Relaxed structures: NiCo2Ge2

In NiCo2Ge2, one Ni atom in 6 was replaced by Pd or Au. All runs used one cell of 30 atoms, in which the atoms and the lattice relaxed.

NiCo2Ge2 (P-6m2), spin-polarized, not the ground state, relaxed in PBEsol:
{"group": "P-6m2", "cell": {"a": 3.87, "c": 4.829}, "sites": [["Co", "2i", "2/3", "1/3", 0.2411], ["Ge", "1a", 0, 0, 0], ["Ge", "1d", "1/3", "2/3", 0.5], ["Ni", "1b", 0, 0, 0.5]]}

Pd substituting for Ni in NiCo2Ge2 (P-6m2), 1 in 6, spin-polarized, not the ground state, relaxed in r2SCAN:
{"group": "P-62m", "cell": {"a": 6.828, "c": 9.756}, "sites": [["Co", "6i", 0, 0.6596, 0.3671], ["Co", "6i", 0, 0.666, 0.1281], ["Ge", "2e", 0, 0, 0.2426], ["Ge", "3f", 0, 0.3335, 0], ["Ge", "3g", 0, 0.3468, 0.5], ["Ge", "4h", "1/3", "2/3", 0.2488], ["Ni", "1a", 0, 0, 0], ["Ni", "2c", "1/3", "2/3", 0], ["Ni", "2d", "1/3", "2/3", 0.5], ["Pd", "1b", 0, 0, 0.5]]}

Pd substituting for Ni in NiCo2Ge2 (P-6m2), 1 in 6, spin-polarized, not the ground state, relaxed in PBEsol:
{"group": "P-62m", "cell": {"a": 6.759, "c": 9.708}, "sites": [["Co", "6i", 0, 0.6585, 0.3674], ["Co", "6i", 0, 0.6665, 0.1284], ["Ge", "2e", 0, 0, 0.2432], ["Ge", "3f", 0, 0.3335, 0], ["Ge", "3g", 0, 0.3462, 0.5], ["Ge", "4h", "1/3", "2/3", 0.249], ["Ni", "1a", 0, 0, 0], ["Ni", "2c", "1/3", "2/3", 0], ["Ni", "2d", "1/3", "2/3", 0.5], ["Pd", "1b", 0, 0, 0.5]]}

Au substituting for Ni in NiCo2Ge2 (P-6m2), 1 in 6, spin-polarized, not the ground state, relaxed in r2SCAN:
{"group": "P31m", "cell": {"a": 6.827, "c": 9.945}, "sites": [["Au", "1a", 0, 0, 0.7172], ["Co", "3c", 0, 0.6422, 0.6114], ["Co", "3c", 0, 0.6634, 0.1171], ["Co", "3c", 0, 0.6658, 0.3738], ["Co", "3c", 0, 0.6744, 0.8815], ["Ge", "1a", 0, 0, 0.0039], ["Ge", "1a", 0, 0, 0.4734], ["Ge", "2b", "1/3", "2/3", 0.001], ["Ge", "2b", "1/3", "2/3", 0.4947], ["Ge", "3c", 0, 0.3334, 0.2426], ["Ge", "3c", 0, 0.349, 0.7917], ["Ni", "1a", 0, 0, 0.2408], ["Ni", "2b", "1/3", "2/3", 0.2504], ["Ni", "2b", "1/3", "2/3", 0.7421]]}

Au substituting for Ni in NiCo2Ge2 (P-6m2), 1 in 6, spin-polarized, not the ground state, relaxed in PBEsol:
{"group": "P31m", "cell": {"a": 6.71, "c": 9.922}, "sites": [["Au", "1a", 0, 0, 0.7141], ["Co", "3c", 0, 0.6409, 0.611], ["Co", "3c", 0, 0.66, 0.1214], ["Co", "3c", 0, 0.6673, 0.3761], ["Co", "3c", 0, 0.6789, 0.8773], ["Ge", "1a", 0, 0, 0.0049], ["Ge", "1a", 0, 0, 0.4724], ["Ge", "2b", "1/3", "2/3", 0.0031], ["Ge", "2b", "1/3", "2/3", 0.4969], ["Ge", "3c", 0, 0.3336, 0.2392], ["Ge", "3c", 0, 0.3494, 0.7873], ["Ni", "1a", 0, 0, 0.2398], ["Ni", "2b", "1/3", "2/3", 0.2544], ["Ni", "2b", "1/3", "2/3", 0.7447]]}
